Computed properties of Ta3NbAsN3 (Cm)

This crystal was built from Nb4AsP3 (Cm; itself made from NbP by substitution) by replacing 75% of the Nb by Ta in an ordered pattern, then replacing P by N.

r2SCAN: meta-GGA DFT (our DFT code), gave the structure
PET-OMAD-S: machine-learned potential, relaxed for itself

Computing times, on virtual CPUs of a shared AMD EPYC server
Method | k-points | One run
r2SCAN (our DFT code) | 12×12×6 | 3 min on 1 CPU
r2SCAN (VASP) | 12×12×6 | not given
MS1 (VASP) | 12×12×6 | not given
r2SCAN+SOC (our DFT code) | 12×12×6 | 3.2 min on 2 CPUs
HSE06 (our DFT code) | 11×11×6 | 2.4 min on 8 CPUs
PET-OMAD-S | n/a | under 1 s on 1 CPU
One run is the wall time to compute the 8-atom cell from scratch, at fixed geometry with those k-points, plus any analysis of its bands, orbitals and charges, which differs between methods.

The density of states is a broadened average over interpolated bands, and can be 20% or more from the value at the Fermi level itself.

The crystal is monoclinic (Cm). Its primitive cell in extended XYZ format, in Å:
8
Lattice="0 -2.974 0 -5.5628 1.487 -0.0105 1.7342 0 -6.0127" pbc="T T T"
N -0.811 0 -0.23
N -3.403 -1.487 -1.01
N -2.586 -1.487 -4.026
As 0.023 0 -3.244
Ta -5.114 0 -1.328
Ta -2.263 0 -2.246
Ta -4.13 0 -4.659
Nb -1.289 0 -5.344

At 0 K, PET-OMAD-S finds no imaginary vibration in a supercell of 16 atoms.

Formation energy (eV/atom): r2SCAN gives −0.847, PET-OMAD-S gives −0.864
Volume per atom (Å³): r2SCAN gives 12.44, PET-OMAD-S gives 12.28
Bulk modulus (GPa): PET-OMAD-S gives 267
Density of states at E_F (states/eV per atom): r2SCAN gives 0.06

It has no band gap in r2SCAN, and the states at the Fermi level are mainly Ta d and Nb d.